Computed properties of AuIn2Bi (R3m)

This crystal was derived from AgIn2Bi (R3m) by replacing Ag by Au.

Method
Structure relaxed by r2SCAN in the program VASP. Also run on that structure: the hybrid HSE06 (VASP). Relaxed separately: PBEsol (VASP) and the machine-learned potential SevenNet-0.

Computing times, on virtual CPUs of a shared Intel Xeon server
Method | k-points | One run
r2SCAN (VASP) | 10×10×10 | not given
r2SCAN (GPAW) | 10×10×10 | 6.6 min on 6 CPUs
PBEsol (VASP) | 10×10×10 | not given
mTASK (VASP) | 10×10×10 | not given
r2SCAN+D4 (VASP) | 10×10×10 | not given
HSE06 (VASP) | 8×8×8 | not given
SevenNet-0 | n/a | under 1 s on 1 CPU
One run is the wall time to compute the 4-atom cell from scratch, at fixed geometry with those k-points, plus any analysis of its bands, orbitals and charges, which differs between methods. HSE06 (VASP) takes its exact exchange from every second k-point along each axis.

The Fermi velocity is from interpolated bands, which at times puts it 10 to 20% too low. HSE06 tends to make a metal's bands too wide and its moments too large, so a GGA is often nearer to measurement. The density of states is a broadened average over interpolated bands, and can be 20% or more from the value at the Fermi level itself.

Structure
data_AuIn2Bi
_symmetry_space_group_name_H-M 'R3m'
_symmetry_Int_Tables_number 160
_cell_length_a 4.345
_cell_length_b 4.345
_cell_length_c 19.662
_cell_angle_alpha 90
_cell_angle_beta 90
_cell_angle_gamma 120
loop_
_atom_site_label
_atom_site_fract_x
_atom_site_fract_y
_atom_site_fract_z
Au1 0 0 0.9956
In1 0 0 0.3957
In2 0 0 0.5939
Bi1 0 0 0.8342

Properties
Formation energy (eV/atom): r2SCAN gives −0.100, PBEsol gives −0.064, SevenNet-0 gives −0.087
Volume per atom (Å³): r2SCAN gives 26.79, PBEsol gives 26.00, SevenNet-0 gives 27.55
Bulk modulus (GPa): SevenNet-0 gives 42
Density of states at E_F (states/eV per atom): r2SCAN gives 0.38, HSE06 gives 0.31, PBEsol gives 0.44
Mean Fermi velocity (10⁵ m/s): r2SCAN gives 9.1, HSE06 gives 11.1, PBEsol gives 8.6

It has no band gap in r2SCAN. It has none in HSE06 either.

Stability
At 0 K, SevenNet-0 finds no imaginary vibration in a supercell of 32 atoms.